Relaxed structures: Sc2Pt3Sn

In Sc2Pt3Sn, one Sn atom in 6 was replaced by Al or Pb. All runs used one cell of 36 atoms, in which the atoms and the lattice relaxed.

Sc2Pt3Sn (P-3m1), relaxed in PBEsol:
{"group": "P-3m1", "cell": {"a": 4.598, "c": 11.436}, "sites": [["Pt", "2c", 0, 0, 0.2412], ["Pt", "2d", "1/3", "2/3", 0.4278], ["Pt", "2d", "1/3", "2/3", 0.9286], ["Sc", "1a", 0, 0, 0], ["Sc", "1b", 0, 0, 0.5], ["Sc", "2d", "1/3", "2/3", 0.1708], ["Sn", "2d", "1/3", "2/3", 0.6701]]}

Sc2Pt3Sn (P-3m1), relaxed in HSE06:
{"group": "P-3m1", "cell": {"a": 4.628, "c": 11.489}, "sites": [["Pt", "2c", 0, 0, 0.2432], ["Pt", "2d", "1/3", "2/3", 0.429], ["Pt", "2d", "1/3", "2/3", 0.9282], ["Sc", "1a", 0, 0, 0], ["Sc", "1b", 0, 0, 0.5], ["Sc", "2d", "1/3", "2/3", 0.1708], ["Sn", "2d", "1/3", "2/3", 0.6703]]}

Sc2Pt3Sn (P-3m1), relaxed in HSE03:
{"group": "P-3m1", "cell": {"a": 4.631, "c": 11.501}, "sites": [["Pt", "2c", 0, 0, 0.243], ["Pt", "2d", "1/3", "2/3", 0.4287], ["Pt", "2d", "1/3", "2/3", 0.9284], ["Sc", "1a", 0, 0, 0], ["Sc", "1b", 0, 0, 0.5], ["Sc", "2d", "1/3", "2/3", 0.1709], ["Sn", "2d", "1/3", "2/3", 0.6702]]}

Al substituting for Sn in Sc2Pt3Sn (P-3m1), 1 in 6, relaxed in r2SCAN:
{"group": "P31m", "cell": {"a": 7.984, "c": 11.48}, "sites": [["Al", "1a", 0, 0, 0.3317], ["Pt", "1a", 0, 0, 0.0932], ["Pt", "1a", 0, 0, 0.561], ["Pt", "2b", "1/3", "2/3", 0.0595], ["Pt", "2b", "1/3", "2/3", 0.5693], ["Pt", "3c", 0, 0.3077, 0.2584], ["Pt", "3c", 0, 0.3264, 0.7671], ["Pt", "3c", 0, 0.6649, 0.9235], ["Pt", "3c", 0, 0.6887, 0.4166], ["Sc", "1a", 0, 0, 0.8332], ["Sc", "2b", "1/3", "2/3", 0.8237], ["Sc", "3c", 0, 0.3274, 0.0047], ["Sc", "3c", 0, 0.3392, 0.5011], ["Sc", "3c", 0, 0.6563, 0.1704], ["Sn", "2b", "1/3", "2/3", 0.3277], ["Sn", "3c", 0, 0.6702, 0.6649]]}

Al substituting for Sn in Sc2Pt3Sn (P-3m1), 1 in 6, relaxed in PBEsol:
{"group": "P31m", "cell": {"a": 7.938, "c": 11.387}, "sites": [["Al", "1a", 0, 0, 0.3303], ["Pt", "1a", 0, 0, 0.0897], ["Pt", "1a", 0, 0, 0.5608], ["Pt", "2b", "1/3", "2/3", 0.0623], ["Pt", "2b", "1/3", "2/3", 0.5716], ["Pt", "3c", 0, 0.3084, 0.2571], ["Pt", "3c", 0, 0.3296, 0.7659], ["Pt", "3c", 0, 0.6664, 0.9238], ["Pt", "3c", 0, 0.6887, 0.4162], ["Sc", "1a", 0, 0, 0.8319], ["Sc", "2b", "1/3", "2/3", 0.8254], ["Sc", "3c", 0, 0.3285, 0.0044], ["Sc", "3c", 0, 0.3398, 0.5011], ["Sc", "3c", 0, 0.6569, 0.1702], ["Sn", "2b", "1/3", "2/3", 0.3281], ["Sn", "3c", 0, 0.6709, 0.6653]]}

Al substituting for Sn in Sc2Pt3Sn (P-3m1), 1 in 6, relaxed in HSE06:
{"group": "P31m", "cell": {"a": 7.986, "c": 11.45}, "sites": [["Al", "1a", 0, 0, 0.3306], ["Pt", "1a", 0, 0, 0.0893], ["Pt", "1a", 0, 0, 0.5614], ["Pt", "2b", "1/3", "2/3", 0.061], ["Pt", "2b", "1/3", "2/3", 0.5702], ["Pt", "3c", 0, 0.3075, 0.2601], ["Pt", "3c", 0, 0.3277, 0.7653], ["Pt", "3c", 0, 0.667, 0.9222], ["Pt", "3c", 0, 0.6876, 0.4175], ["Sc", "1a", 0, 0, 0.8318], ["Sc", "2b", "1/3", "2/3", 0.8249], ["Sc", "3c", 0, 0.3289, 0.0044], ["Sc", "3c", 0, 0.3385, 0.5013], ["Sc", "3c", 0, 0.6584, 0.1703], ["Sn", "2b", "1/3", "2/3", 0.3273], ["Sn", "3c", 0, 0.6696, 0.6656]]}

Pb substituting for Sn in Sc2Pt3Sn (P-3m1), 1 in 6, relaxed in r2SCAN:
{"group": "P31m", "cell": {"a": 8.03, "c": 11.568}, "sites": [["Pb", "1a", 0, 0, 0.33], ["Pt", "1a", 0, 0, 0.0456], ["Pt", "1a", 0, 0, 0.5726], ["Pt", "2b", "1/3", "2/3", 0.0773], ["Pt", "2b", "1/3", "2/3", 0.577], ["Pt", "3c", 0, 0.3407, 0.7606], ["Pt", "3c", 0, 0.3829, 0.2382], ["Pt", "3c", 0, 0.6618, 0.432], ["Pt", "3c", 0, 0.6686, 0.9248], ["Sc", "1a", 0, 0, 0.82], ["Sc", "2b", "1/3", "2/3", 0.8321], ["Sc", "3c", 0, 0.3327, 0.4999], ["Sc", "3c", 0, 0.34, 0.001], ["Sc", "3c", 0, 0.6946, 0.1694], ["Sn", "2b", "1/3", "2/3", 0.3351], ["Sn", "3c", 0, 0.6682, 0.6704]]}

Pb substituting for Sn in Sc2Pt3Sn (P-3m1), 1 in 6, relaxed in PBEsol:
{"group": "P31m", "cell": {"a": 7.978, "c": 11.474}, "sites": [["Pb", "1a", 0, 0, 0.3265], ["Pt", "1a", 0, 0, 0.0478], ["Pt", "1a", 0, 0, 0.5711], ["Pt", "2b", "1/3", "2/3", 0.0782], ["Pt", "2b", "1/3", "2/3", 0.5789], ["Pt", "3c", 0, 0.3403, 0.7591], ["Pt", "3c", 0, 0.375, 0.2385], ["Pt", "3c", 0, 0.6614, 0.431], ["Pt", "3c", 0, 0.6684, 0.9254], ["Sc", "1a", 0, 0, 0.8207], ["Sc", "2b", "1/3", "2/3", 0.8327], ["Sc", "3c", 0, 0.3328, 0.4998], ["Sc", "3c", 0, 0.339, 0.0007], ["Sc", "3c", 0, 0.6897, 0.1695], ["Sn", "2b", "1/3", "2/3", 0.3352], ["Sn", "3c", 0, 0.6692, 0.6707]]}

Pb substituting for Sn in Sc2Pt3Sn (P-3m1), 1 in 6, relaxed in HSE06:
{"group": "P31m", "cell": {"a": 8.035, "c": 11.522}, "sites": [["Pb", "1a", 0, 0, 0.3293], ["Pt", "1a", 0, 0, 0.046], ["Pt", "1a", 0, 0, 0.5717], ["Pt", "2b", "1/3", "2/3", 0.0789], ["Pt", "2b", "1/3", "2/3", 0.5768], ["Pt", "3c", 0, 0.3419, 0.7584], ["Pt", "3c", 0, 0.3826, 0.2399], ["Pt", "3c", 0, 0.6607, 0.4324], ["Pt", "3c", 0, 0.6679, 0.9239], ["Sc", "1a", 0, 0, 0.8206], ["Sc", "2b", "1/3", "2/3", 0.8322], ["Sc", "3c", 0, 0.3326, 0.4998], ["Sc", "3c", 0, 0.3394, 0.0009], ["Sc", "3c", 0, 0.6931, 0.1695], ["Sn", "2b", "1/3", "2/3", 0.3347], ["Sn", "3c", 0, 0.669, 0.6709]]}

Pb substituting for Sn in Sc2Pt3Sn (P-3m1), 1 in 6, relaxed in HSE03:
{"group": "P31m", "cell": {"a": 8.04, "c": 11.536}, "sites": [["Pb", "1a", 0, 0, 0.3296], ["Pt", "1a", 0, 0, 0.0471], ["Pt", "1a", 0, 0, 0.5726], ["Pt", "2b", "1/3", "2/3", 0.0782], ["Pt", "2b", "1/3", "2/3", 0.5767], ["Pt", "3c", 0, 0.3408, 0.7582], ["Pt", "3c", 0, 0.3804, 0.2395], ["Pt", "3c", 0, 0.6603, 0.4323], ["Pt", "3c", 0, 0.6676, 0.9246], ["Sc", "1a", 0, 0, 0.8212], ["Sc", "2b", "1/3", "2/3", 0.832], ["Sc", "3c", 0, 0.3324, 0.4998], ["Sc", "3c", 0, 0.3391, 0.0008], ["Sc", "3c", 0, 0.6917, 0.1696], ["Sn", "2b", "1/3", "2/3", 0.3345], ["Sn", "3c", 0, 0.6685, 0.6709]]}
